Relaxed structures from a DFT study of Ir on Si's site in Si3N4 (P63/m)

They can include metastable forms and reference structures, such as a clean host or a free molecule. Learned potentials proposed many of the starting structures, and made any amorphous part.

A periodic cell (IrN48Si35, charge -4, atomic moments summing to 0.8 μB), relaxed in r2SCAN:
84
Lattice="3.8028 -6.5866 5.8122 -7.6055 0 5.8122 -3.8028 -6.5866 -5.8122" pbc="T T T"
N -2.788 -8.724 -2.186
N -6.157 -6.385 -2.237
N -2.3 -4.543 -2.097
N -1.108 -11.04 -0.889
N -5.181 -8.572 -0.755
N -8.962 -6.804 -0.76
Si -6.137 -5.411 -0.8
Si -3.575 -9.26 -0.72
N -1.365 -6.795 -0.717
Si -1.524 -5.072 -0.701
N -4.693 -4.496 -0.738
N -1.334 -1.967 -0.732
N -7.582 -8.767 0.701
N -2.825 -8.687 0.701
Si -5.954 -8.123 0.741
Si -1.357 -7.781 0.741
Si -8.95 -7.705 0.727
N -6.167 -6.385 0.69
Si -3.957 -3.961 0.692
N -3.791 -2.241 0.74
Si -2.216 -1.519 0.699
N -0.021 -8.769 0.814
N -2.355 -4.609 0.752
Ir -0.34 -10.956 1.285
N -3.924 -11.063 2.04
Si -2.379 -11.932 2.109
N -1.362 -1.981 2.15
Si -3.36 -9.421 2.228
N -5.134 -8.617 2.172
N -8.986 -6.788 2.198
N -1.398 -6.784 2.193
Si -6.198 -5.448 2.155
Si -1.546 -5.079 2.194
Si -9.222 -5.036 2.189
N -7.552 -4.403 2.211
N -4.776 -4.444 2.155
N 0.038 -4.382 2.178
Si -7.387 -2.697 2.185
Si 0.235 -2.661 2.176
N -1.806 -10.365 2.661
Si -0.2 -10.482 3.48
N -6.229 -11.235 3.605
N -7.588 -8.795 3.606
Si -5.975 -8.153 3.604
Si 1.588 -8.116 3.628
Si -8.954 -7.747 3.645
N -6.149 -6.405 3.613
N 1.381 -6.408 3.574
N -2.407 -4.621 3.629
Si -3.985 -3.918 3.6
N -6.563 -2.197 3.64
N -3.781 -2.204 3.599
Si -2.189 -1.503 3.605
Si -5.168 -1.172 3.619
Si -7.825 -10.524 3.651
N 0.015 -8.747 3.731
N -2.921 -8.502 3.716
Si -1.378 -7.734 3.656
Si -5.32 -11.643 5.036
N -3.716 -10.953 4.992
Si 1.378 -5.434 5.038
N -4.808 -4.392 5.043
N -0.02 -4.382 5.048
Si -3.61 -9.219 5.093
N -5.218 -8.599 5.104
N -1.386 -6.78 5.115
Si -6.175 -5.461 5.07
Si -1.584 -5.069 5.092
N -7.533 -4.402 5.132
Si -7.367 -2.684 5.092
N -5.995 -11.209 6.477
N -2.776 -8.775 6.549
Si -1.356 -7.768 6.532
N -6.131 -6.397 6.518
N 1.289 -6.432 6.47
N -2.49 -4.662 6.5
Si -4.018 -3.891 6.509
N -6.553 -2.158 6.536
Si -6.074 -8.174 6.554
N -4.81 -4.394 7.942
N -5.155 -8.567 8
N -1.459 -6.837 7.983
Si -6.187 -5.441 7.969
Si -1.653 -5.106 7.952

A periodic cell (IrN48Si35, charge -2, atomic moments summing to 0.8 μB), relaxed in r2SCAN:
84
Lattice="3.8028 -6.5866 5.8122 -7.6055 0 5.8122 -3.8028 -6.5866 -5.8122" pbc="T T T"
N -2.762 -8.763 -2.177
N -2.399 -4.531 -2.171
N -6.307 -6.424 -2.124
N -0.978 -11.566 -0.962
Si -3.547 -9.299 -0.73
N -5.123 -8.536 -0.697
N -9.024 -6.756 -0.719
N -1.491 -6.729 -0.732
Si -6.235 -5.434 -0.716
Si -1.589 -5.001 -0.735
N -4.802 -4.465 -0.684
N -1.395 -1.947 -0.74
Ir -0.496 -10.183 0.521
N -2.605 -8.892 0.712
N -7.593 -8.739 0.733
Si -5.99 -8.087 0.749
Si -8.985 -7.689 0.736
Si -1.353 -7.615 0.749
N -2.405 -4.552 0.739
Si -4.022 -3.924 0.737
N -3.824 -2.214 0.739
Si -2.235 -1.537 0.732
N -6.205 -6.371 0.754
N 0.125 -8.336 0.899
Si -9.256 -4.994 2.142
Si -2.447 -12.071 2.199
Si -5.408 -11.631 2.191
N -3.814 -10.994 2.163
Si -3.542 -9.306 2.192
N -5.109 -8.517 2.182
N -9.037 -6.746 2.191
N -1.586 -6.732 2.216
Si -6.238 -5.416 2.197
Si 1.413 -5.382 2.208
Si -1.599 -5.014 2.203
N -7.609 -4.377 2.199
N -4.815 -4.414 2.199
N 0.002 -4.364 2.182
Si -7.369 -2.67 2.196
Si 0.222 -2.653 2.181
N -1.369 -1.953 2.194
N -1.049 -11.221 2.341
N 1.161 -6.459 3.547
N -6.175 -11.121 3.627
Si -0.245 -10.557 3.619
N -2.763 -8.789 3.641
N -7.593 -8.744 3.627
Si 1.533 -8.139 3.591
Si -8.976 -7.707 3.638
Si -1.386 -7.734 3.632
Si -4.013 -3.874 3.637
N -6.556 -2.171 3.649
N -3.797 -2.175 3.629
N -0.05 -8.827 3.652
Si -5.992 -8.086 3.655
N -6.188 -6.35 3.656
N -2.421 -4.548 3.657
Si -2.203 -1.518 3.661
Si -5.173 -1.12 3.65
Si -7.816 -10.532 3.765
Si -5.421 -11.595 5.109
N -3.79 -10.969 5.091
Si -3.575 -9.265 5.095
N -5.115 -8.48 5.097
N -1.456 -6.784 5.094
Si 1.312 -5.56 5.056
Si -6.185 -5.362 5.09
Si -1.607 -5.051 5.1
N -7.592 -4.352 5.1
N -0.008 -4.409 5.088
N -4.807 -4.33 5.082
Si -7.401 -2.629 5.089
N -6.211 -11.082 6.515
N -2.764 -8.771 6.55
Si -1.38 -7.731 6.549
N -6.011 -6.234 6.536
N -2.439 -4.591 6.546
N -6.586 -2.138 6.543
Si -5.893 -7.954 6.565
N 1.254 -6.444 6.56
Si -4.02 -3.873 6.572
N -5.102 -8.491 8.011
N -1.446 -6.778 7.999
N -4.808 -4.342 8.025

A periodic cell (IrN48Si35, charge -3), relaxed in r2SCAN:
84
Lattice="3.8028 -6.5866 5.8122 -7.6055 0 5.8122 -3.8028 -6.5866 -5.8122" pbc="T T T"
N -2.775 -8.726 -2.168
N -6.152 -6.405 -2.205
N -2.302 -4.596 -2.108
N -1.139 -10.967 -0.899
Si -6.108 -5.415 -0.766
N -4.681 -4.47 -0.75
Si -3.557 -9.272 -0.706
N -5.162 -8.584 -0.731
N -8.937 -6.817 -0.75
N -1.341 -6.815 -0.69
Si -1.521 -5.089 -0.692
N -1.326 -1.96 -0.709
N -7.565 -8.778 0.715
N -2.816 -8.707 0.726
Si -8.932 -7.717 0.739
N -6.135 -6.391 0.708
Si -3.937 -3.942 0.687
N -3.76 -2.209 0.745
Si -2.174 -1.507 0.736
Si -5.94 -8.131 0.761
Si -1.366 -7.787 0.766
N -2.346 -4.614 0.757
N -0.006 -8.79 0.863
Ir -0.242 -10.794 1.173
N -3.997 -11.065 2.089
Si -2.541 -11.956 2.198
Si -3.369 -9.436 2.244
N -5.11 -8.62 2.189
N -8.966 -6.8 2.211
N -1.391 -6.787 2.206
Si -6.158 -5.455 2.17
Si 1.425 -5.451 2.182
Si -1.542 -5.08 2.206
Si -9.159 -5.05 2.198
N -7.515 -4.413 2.233
N -4.753 -4.434 2.152
N 0.046 -4.392 2.202
Si -7.363 -2.706 2.204
Si 0.255 -2.674 2.197
N -1.341 -1.989 2.181
N -1.789 -10.472 2.573
Si -0.177 -10.482 3.441
N -6.258 -11.265 3.631
Si -7.827 -10.511 3.649
N -7.565 -8.792 3.62
Si -5.954 -8.156 3.618
Si 1.597 -8.125 3.647
N -6.124 -6.41 3.629
N 1.397 -6.413 3.617
N -2.401 -4.631 3.644
Si -3.979 -3.93 3.609
N -3.768 -2.218 3.611
Si -2.178 -1.531 3.635
Si -5.153 -1.189 3.637
N 0.017 -8.756 3.718
N -2.88 -8.544 3.72
Si -8.937 -7.756 3.661
Si -1.364 -7.732 3.671
N -6.554 -2.198 3.658
Si -5.299 -11.661 5.036
N -3.695 -10.972 4.989
N -4.813 -4.399 5.048
Si -3.587 -9.242 5.1
N -5.197 -8.613 5.12
N -1.356 -6.786 5.132
Si -6.177 -5.47 5.086
Si 1.398 -5.406 5.057
Si -1.586 -5.077 5.108
N -7.535 -4.406 5.141
N -0.02 -4.395 5.095
Si -7.357 -2.688 5.111
N -5.946 -11.233 6.489
Si -1.355 -7.779 6.544
N -6.145 -6.417 6.539
N -2.511 -4.687 6.506
Si -4.028 -3.896 6.51
N -2.764 -8.786 6.56
Si -6.035 -8.182 6.577
N 1.46 -6.365 6.554
N -6.544 -2.158 6.554
N -4.808 -4.4 7.946
N -5.136 -8.58 8.024
N -1.44 -6.85 7.996
Si -1.717 -5.133 7.97

A periodic cell (IrN48Si35, charge -4, atomic moments summing to 0.7 μB), relaxed in r2SCAN:
84
Lattice="3.8028 -6.5866 5.8122 -7.6055 0 5.8122 -3.8028 -6.5866 -5.8122" pbc="T T T"
N -3.337 -6.416 -5.03
N -2.778 -8.713 -2.177
N -6.231 -6.375 -2.158
N -2.41 -4.583 -2.008
N -1.079 -10.977 -0.848
N -8.927 -6.69 -0.808
Si -3.572 -9.24 -0.715
N -5.17 -8.523 -0.707
N -1.367 -6.817 -0.667
Si -6.243 -5.393 -0.72
N -4.823 -4.386 -0.666
N -1.348 -1.95 -0.717
Si -1.57 -5.102 -0.646
N -7.662 -8.678 0.719
N -2.774 -8.738 0.733
Si -6.084 -8.07 0.737
Si -1.27 -7.85 0.747
Si -9.411 -7.377 0.746
N -6.186 -6.329 0.741
N -3.758 -2.183 0.738
Si -2.163 -1.455 0.737
N 0.108 -8.793 0.758
N -2.416 -4.632 0.791
Si -3.993 -3.902 0.751
Si -5.397 -11.628 2.12
Si -2.387 -11.97 2.193
N -3.812 -10.957 2.158
Si -3.577 -9.248 2.173
N -5.159 -8.508 2.173
N -1.377 -6.813 2.186
Si -6.253 -5.396 2.193
Si 1.42 -5.409 2.19
Si -1.572 -5.099 2.21
N -4.824 -4.383 2.196
N 0.004 -4.396 2.215
N -7.6 -4.325 2.231
Si 0.223 -2.677 2.192
Si -7.36 -2.629 2.201
N -1.367 -1.966 2.199
N -1.076 -10.977 2.33
N -8.9 -6.692 2.297
Si -9.266 -4.949 2.26
N -6.218 -11.144 3.503
Si -7.816 -10.482 3.648
N -7.571 -8.758 3.642
N -2.772 -8.722 3.631
Si -5.993 -8.081 3.637
Si 1.604 -8.086 3.641
Si -1.344 -7.745 3.633
N 1.37 -6.379 3.627
N -6.163 -6.347 3.645
N -2.437 -4.631 3.634
Si -4.009 -3.891 3.636
N -3.781 -2.185 3.61
Si -5.141 -1.107 3.649
Si -0.206 -10.508 3.651
N 0.027 -8.776 3.683
Si -8.937 -7.712 3.653
N -6.547 -2.151 3.662
Si -2.199 -1.492 3.651
Si -5.469 -11.528 5.039
N -3.801 -10.917 5.064
Si -3.567 -9.223 5.087
N -5.109 -8.463 5.082
N -1.403 -6.781 5.084
Si -6.191 -5.414 5.105
Si 1.412 -5.385 5.082
Si -1.596 -5.049 5.086
N -7.592 -4.401 5.118
N -4.815 -4.37 5.076
N -0.019 -4.367 5.079
Si -7.376 -2.683 5.107
N -2.745 -8.74 6.547
Si -1.334 -7.728 6.537
N -6.135 -6.347 6.548
N 1.326 -6.348 6.544
N -2.453 -4.583 6.498
Si -4.041 -3.776 6.535
Ir -7.066 -11.045 6.562
Si -5.997 -8.107 6.551
N -6.541 -2.306 6.555
N -5.104 -8.467 8.02
N -1.403 -6.778 7.971
N -4.817 -4.366 7.965

A periodic cell (IrN48Si35, charge -3), relaxed in r2SCAN:
84
Lattice="3.8028 -6.5866 5.8122 -7.6055 0 5.8122 -3.8028 -6.5866 -5.8122" pbc="T T T"
N -3.145 -6.343 -4.727
N -2.784 -8.705 -2.175
N -6.243 -6.376 -2.158
N -2.42 -4.589 -2.016
N -1.048 -10.98 -0.829
N -8.95 -6.707 -0.807
Si -3.582 -9.23 -0.713
N -5.186 -8.529 -0.71
N -1.354 -6.818 -0.657
Si -6.253 -5.395 -0.723
N -4.838 -4.384 -0.673
N -1.342 -1.929 -0.716
Si -1.573 -5.102 -0.644
N 0.106 -8.835 0.749
N -7.686 -8.659 0.72
N -2.777 -8.735 0.731
Si -6.076 -8.062 0.734
N -6.196 -6.328 0.74
Si -4.004 -3.904 0.745
N -3.774 -2.184 0.732
Si -2.187 -1.473 0.736
Si -1.27 -7.858 0.755
Si -9.243 -7.466 0.753
N -2.427 -4.631 0.784
Si -5.396 -11.625 2.107
N -3.812 -10.958 2.15
Si -2.393 -11.975 2.197
Si -3.583 -9.247 2.169
N -5.174 -8.514 2.169
N -1.363 -6.814 2.186
Si -6.249 -5.395 2.19
Si 1.405 -5.404 2.186
Si -1.576 -5.097 2.202
N -4.831 -4.38 2.192
N -0.002 -4.383 2.204
N -7.601 -4.32 2.217
Si 0.216 -2.659 2.188
Si -7.365 -2.62 2.193
N -1.379 -1.968 2.193
N -1.079 -10.978 2.318
N -8.842 -6.699 2.31
Si -9.232 -4.962 2.294
N -6.227 -11.145 3.487
Si -7.814 -10.479 3.629
N -7.574 -8.761 3.636
N -2.781 -8.722 3.628
Si -5.997 -8.079 3.636
Si 1.602 -8.081 3.64
Si -1.351 -7.742 3.636
N 1.386 -6.367 3.628
N -6.164 -6.346 3.642
N -2.441 -4.632 3.626
Si -4.012 -3.892 3.629
N -3.789 -2.185 3.611
Si -2.208 -1.492 3.644
Si -5.148 -1.109 3.631
Si -0.219 -10.503 3.651
N 0.025 -8.772 3.682
Si -8.939 -7.721 3.678
N -6.556 -2.147 3.651
Si -5.467 -11.553 4.998
N -3.817 -10.92 5.07
Si -3.577 -9.223 5.082
N -5.125 -8.475 5.082
N -1.405 -6.772 5.083
Si -6.199 -5.411 5.1
Si 1.409 -5.381 5.084
Si -1.597 -5.041 5.076
N -7.597 -4.393 5.115
N -4.823 -4.364 5.074
N -0.014 -4.361 5.075
Si -7.377 -2.676 5.097
Ir -7.09 -11.119 6.536
N -2.758 -8.737 6.538
Si -6.005 -8.1 6.545
Si -1.35 -7.728 6.528
N 1.372 -6.351 6.541
N -6.152 -6.348 6.545
N -2.455 -4.559 6.49
Si -4.051 -3.784 6.528
N -6.558 -2.256 6.545
N -5.124 -8.485 8.011
N -1.409 -6.774 7.958
N -4.832 -4.356 7.96

A periodic cell (IrN48Si35, charge -3, atomic moments summing to 1.5 μB), relaxed in r2SCAN:
84
Lattice="3.8028 -6.5866 5.8122 -7.6055 0 5.8122 -3.8028 -6.5866 -5.8122" pbc="T T T"
N -2.785 -8.709 -2.173
N -6.234 -6.369 -2.157
N -2.425 -4.599 -2.006
N -1.084 -10.966 -0.833
N -8.911 -6.705 -0.792
Si -3.576 -9.237 -0.71
N -5.181 -8.527 -0.707
N -1.355 -6.818 -0.667
Si -6.251 -5.393 -0.717
N -4.837 -4.383 -0.668
N -1.343 -1.936 -0.711
Si -1.573 -5.103 -0.639
N -7.676 -8.674 0.72
N -2.775 -8.736 0.735
Si -6.068 -8.062 0.737
Si -1.27 -7.854 0.749
Si -9.202 -7.522 0.742
N -10.814 -6.323 0.75
N -6.196 -6.33 0.744
N -3.771 -2.184 0.74
Si -2.185 -1.471 0.737
N 0.113 -8.815 0.757
N -2.426 -4.63 0.791
Si -4.004 -3.904 0.751
Si -5.399 -11.625 2.118
Si -2.397 -11.968 2.197
N -3.815 -10.955 2.157
Si -3.581 -9.244 2.173
N -5.173 -8.516 2.174
N -1.366 -6.817 2.185
Si -6.257 -5.395 2.195
Si 1.406 -5.408 2.192
Si -1.578 -5.102 2.207
N -4.836 -4.378 2.197
N -0.004 -4.39 2.212
N -7.61 -4.325 2.226
Si 0.224 -2.674 2.195
Si -7.365 -2.625 2.202
N -1.357 -1.943 2.192
N -1.076 -10.971 2.318
N -8.896 -6.707 2.277
Si -9.26 -4.961 2.286
N -6.235 -11.158 3.502
Si -7.825 -10.48 3.645
N -7.576 -8.76 3.633
N -2.779 -8.721 3.632
Si -6 -8.079 3.64
Si 1.603 -8.084 3.644
Si -1.348 -7.744 3.637
N 1.375 -6.375 3.63
N -6.17 -6.347 3.645
N -2.442 -4.633 3.63
Si -4.012 -3.891 3.633
N -3.78 -2.183 3.613
Si -2.199 -1.486 3.647
Si -5.142 -1.109 3.636
Si -0.214 -10.502 3.658
N 0.026 -8.775 3.689
Si -8.943 -7.716 3.66
N -6.551 -2.145 3.662
Si -5.459 -11.542 5.011
N -3.811 -10.915 5.072
Si -3.573 -9.218 5.088
N -5.124 -8.473 5.086
N -1.405 -6.776 5.088
Si -6.2 -5.41 5.102
Si 1.403 -5.383 5.082
Si -1.6 -5.046 5.081
N -7.597 -4.394 5.12
N -4.822 -4.365 5.076
N -0.022 -4.365 5.082
Si -7.377 -2.678 5.106
N -2.755 -8.738 6.547
Si -1.348 -7.728 6.535
N -6.148 -6.344 6.548
N 1.372 -6.35 6.546
N -2.456 -4.566 6.498
Si -4.049 -3.799 6.535
Ir -7.082 -11.051 6.559
Si -5.996 -8.09 6.553
N -6.542 -2.28 6.557
N -5.117 -8.477 8.018
N -1.402 -6.773 7.967
N -4.83 -4.363 7.967

A periodic cell (IrN48Si35, charge -5), relaxed in r2SCAN:
84
Lattice="3.8028 -6.5866 5.8122 -7.6055 0 5.8122 -3.8028 -6.5866 -5.8122" pbc="T T T"
N -3.713 -6.416 -5.064
N -2.751 -8.731 -2.194
N -6.235 -6.373 -2.154
Si -5.989 -8.081 -2.148
N -2.411 -4.581 -2.015
N -1.105 -10.92 -0.852
Si -3.535 -9.248 -0.728
N -5.099 -8.489 -0.721
N -1.366 -6.817 -0.7
N -9 -6.687 -0.746
Si -6.243 -5.396 -0.711
Si -1.567 -5.104 -0.658
N -4.819 -4.38 -0.667
N -1.36 -1.979 -0.725
N -7.477 -8.821 0.714
N -2.744 -8.75 0.729
Si -6.023 -8.092 0.738
Si -1.258 -7.84 0.725
Si -9.86 -7.156 0.745
N -6.165 -6.335 0.743
N -3.725 -2.185 0.745
Si -2.111 -1.415 0.741
N 0.128 -8.761 0.751
N -2.411 -4.649 0.788
Si -3.981 -3.895 0.752
Si -5.384 -11.662 2.137
Si -2.39 -11.971 2.193
N -3.813 -10.957 2.17
Si -3.544 -9.256 2.18
N -5.089 -8.47 2.191
N -1.37 -6.815 2.179
N -8.986 -6.687 2.229
Si -6.253 -5.397 2.186
Si 1.436 -5.407 2.194
Si -1.562 -5.1 2.209
Si -9.3 -4.936 2.232
N -4.818 -4.379 2.201
N 0.014 -4.399 2.21
N -7.61 -4.33 2.223
Si 0.228 -2.676 2.19
Si -7.345 -2.634 2.206
N -1.374 -1.99 2.212
N -1.108 -10.936 2.328
N -6.212 -11.133 3.503
Si -7.81 -10.464 3.645
Si -0.204 -10.505 3.64
N -7.556 -8.738 3.624
N -2.744 -8.737 3.642
Si -5.973 -8.074 3.629
Si 1.615 -8.089 3.64
Si -1.325 -7.755 3.628
Si -8.936 -7.702 3.591
N 1.386 -6.38 3.633
N -6.178 -6.343 3.641
N -2.426 -4.644 3.639
Si -3.999 -3.892 3.649
N -3.771 -2.186 3.64
N 0.043 -8.78 3.667
N -6.537 -2.173 3.673
Si -5.139 -1.114 3.713
Si -5.499 -11.514 5.06
N -3.809 -10.92 5.078
Si -3.549 -9.226 5.094
N -5.085 -8.445 5.081
N -1.375 -6.808 5.078
Si -6.185 -5.411 5.105
Si 1.424 -5.38 5.089
Si -1.573 -5.084 5.086
N -7.588 -4.4 5.121
N -4.796 -4.399 5.08
N -0.013 -4.369 5.068
Si -7.378 -2.682 5.112
Si -5.975 -8.093 6.549
N -6.128 -6.341 6.55
N 1.225 -6.338 6.545
N -2.434 -4.717 6.503
Si -3.97 -3.835 6.538
Ir -7.108 -10.992 6.556
N -2.723 -8.742 6.555
Si -1.297 -7.732 6.558
N -6.557 -2.269 6.555
N -5.084 -8.456 8.018
N -1.385 -6.805 8.018
N -4.797 -4.384 7.966

A periodic cell (IrN96Si71, charge -1, atomic moments summing to 1.6 μB), relaxed in r2SCAN:
168
Lattice="0 13.1731 0 11.4083 6.5866 0 -3.8028 6.5866 -11.6244" pbc="T T T"
N -2.43 8.599 -10.891
N 1.027 10.971 -10.901
N 3.789 10.961 -10.896
Si 5.379 11.643 -10.902
Si -2.109 11.758 -10.908
Si 2.413 12.005 -10.902
N 5.141 13.347 -10.907
N -2.268 13.479 -10.906
N 1.342 15.128 -10.905
Si -0.219 15.873 -10.905
Ir 7.13 16.044 -10.857
N 4.983 17.432 -10.895
N -2.788 17.604 -10.9
N 0.008 17.586 -10.903
N 7.696 17.91 -10.944
Si 1.608 18.242 -10.896
Si -1.383 18.632 -10.899
Si 6.228 18.707 -10.905
N 1.398 19.961 -10.892
N 5.182 21.758 -10.894
Si 3.58 22.424 -10.891
Si -1.63 8.131 -9.451
Si 2.18 14.673 -9.455
N 3.767 15.335 -9.457
N 2.474 17.796 -9.459
N -1.415 6.394 -9.44
N -0.008 8.775 -9.435
Si 0.218 10.484 -9.445
N -1.334 11.239 -9.449
N 6.218 11.204 -9.438
N 2.363 12.949 -9.447
Si 5.122 14.248 -9.408
Si -2.405 14.365 -9.445
N -1.023 15.402 -9.442
Si 4.042 17.028 -9.437
N 6.113 19.586 -9.426
Si 1.364 20.908 -9.439
Si 6.009 21.31 -9.435
N 2.783 21.907 -9.441
N 7.606 21.971 -9.444
Si 7.812 23.692 -9.446
N 6.535 15.088 -9.177
Si -1.377 5.443 -7.994
N -2.398 8.585 -7.96
Si 3.58 9.239 -7.989
N 3.783 10.945 -7.992
N 1.024 10.975 -7.988
Si -2.224 11.643 -8.02
Si 5.37 11.618 -7.973
Si 2.417 12.003 -7.99
N -2.412 13.377 -8.017
N 1.368 15.138 -7.998
Si -0.202 15.868 -8.002
N 7.589 17.541 -7.999
N 0.016 17.58 -7.998
N 4.827 17.555 -7.989
Si 1.616 18.238 -7.999
Si 6.215 18.592 -7.997
N 1.414 19.958 -7.987
N 5.18 21.75 -7.98
N 8.625 24.178 -7.989
N 5.075 13.305 -7.936
Si 7.391 15.793 -7.942
N -1.383 11.2 -6.557
Si 2.213 14.681 -6.55
N -1.021 15.347 -6.571
Si 8.988 20.906 -6.559
N -1.404 6.379 -6.533
Si 1.38 7.732 -6.534
Si -1.581 8.106 -6.528
N 2.787 8.74 -6.533
N 0.01 8.778 -6.523
Si 0.202 10.495 -6.542
Si 7.819 10.495 -6.538
N 6.229 11.185 -6.527
N 2.37 12.955 -6.54
Si 5.179 14.305 -6.527
N 6.592 15.31 -6.47
N 3.803 15.356 -6.541
Si 4.016 17.067 -6.538
N 2.437 17.787 -6.539
N 6.186 19.545 -6.543
Si 6.016 21.273 -6.537
N 7.608 21.95 -6.545
N 0.002 4.383 -5.096
Si 1.593 5.06 -5.085
Si -1.378 5.426 -5.086
N 1.41 6.785 -5.081
N 5.179 8.551 -5.086
Si 3.593 9.252 -5.089
N 1.014 10.994 -5.09
N 3.799 10.968 -5.088
N 8.625 10.995 -5.086
Si 5.392 11.643 -5.076
Si 2.416 12.013 -5.086
N 5.201 13.361 -5.065
N 1.384 15.146 -5.105
N 8.993 15.145 -5.073
Si -0.207 15.836 -5.124
Si 7.4 15.83 -5.053
N 4.818 17.573 -5.088
N 7.601 17.552 -5.081
Si 9.192 18.232 -5.102
Si 6.218 18.593 -5.089
N 9.002 19.954 -5.114
N -1.011 15.324 -3.705
Si 8.988 20.901 -3.654
N 2.428 4.618 -3.631
N 6.175 6.37 -3.639
Si 1.382 7.738 -3.63
Si 6.014 8.095 -3.635
N 0.005 8.78 -3.626
N 2.783 8.765 -3.637
N 7.603 8.773 -3.642
Si 0.21 10.498 -3.636
Si 7.819 10.485 -3.636
N 6.236 11.195 -3.625
N 2.392 12.969 -3.64
N 9.993 12.964 -3.633
Si 5.183 14.317 -3.624
Si 2.214 14.696 -3.644
Si 9.821 14.692 -3.626
N 6.59 15.324 -3.611
N 3.809 15.361 -3.642
Si 4.01 17.076 -3.634
N 10.031 17.781 -3.648
Si -0.218 2.642 -2.232
N -0.009 4.384 -2.191
Si 1.585 5.063 -2.17
Si 6.219 5.419 -2.187
N 1.404 6.798 -2.172
N 5.167 8.551 -2.189
Si 3.597 9.283 -2.195
N 1.02 11.008 -2.185
N 3.819 10.994 -2.18
N 8.628 10.978 -2.187
Si 5.419 11.654 -2.165
Si 2.426 12.032 -2.179
Si 10.019 12.013 -2.18
N 5.213 13.371 -2.169
N 1.395 15.17 -2.208
N 8.983 15.171 -2.186
Si 7.382 15.829 -2.165
N 7.584 17.536 -2.176
N 4.83 17.559 -2.19
Si 9.171 18.21 -2.201
N 8.899 19.904 -2.241
N 10.303 8.592 -0.99
Si 8.935 7.68 -0.772
N 9.9 13.006 -0.752
Si 4.023 3.896 -0.734
N 2.476 4.658 -0.739
N 6.163 6.363 -0.732
Si 1.398 7.783 -0.739
Si 5.981 8.087 -0.73
N 7.564 8.749 -0.726
N -0.001 8.799 -0.729
N 2.783 8.818 -0.748
Si 7.849 10.439 -0.737
Si 0.206 10.519 -0.729
N 6.28 11.209 -0.707
N 2.384 12.983 -0.732
Si 5.164 14.322 -0.72
Si 2.165 14.721 -0.715
Si 9.809 14.729 -0.733
N 6.582 15.323 -0.714
N 3.79 15.361 -0.734
N 10.022 17.792 -0.739
